Relaxed structures: Co7GeSi6

In Co7GeSi6, every Co atom was replaced by Ir or Pt. Each began in the structure of Co7GeSi6, and the atoms and the lattice relaxed within its symmetry.

Pt7GeSi6 (P4/mmm), held on the lattice of Co7GeSi6, relaxed in PBEsol (VASP):
{"group": "P4/mmm", "cell": {"a": 2.718, "c": 20.225}, "sites": [["Ge", "1c", 0.5, 0.5, 0], ["Pt", "1b", 0, 0, 0.5], ["Pt", "2g", 0, 0, 0.0777], ["Pt", "2g", 0, 0, 0.2169], ["Pt", "2g", 0, 0, 0.3585], ["Si", "2h", 0.5, 0.5, 0.1458], ["Si", "2h", 0.5, 0.5, 0.2877], ["Si", "2h", 0.5, 0.5, 0.4292]]}
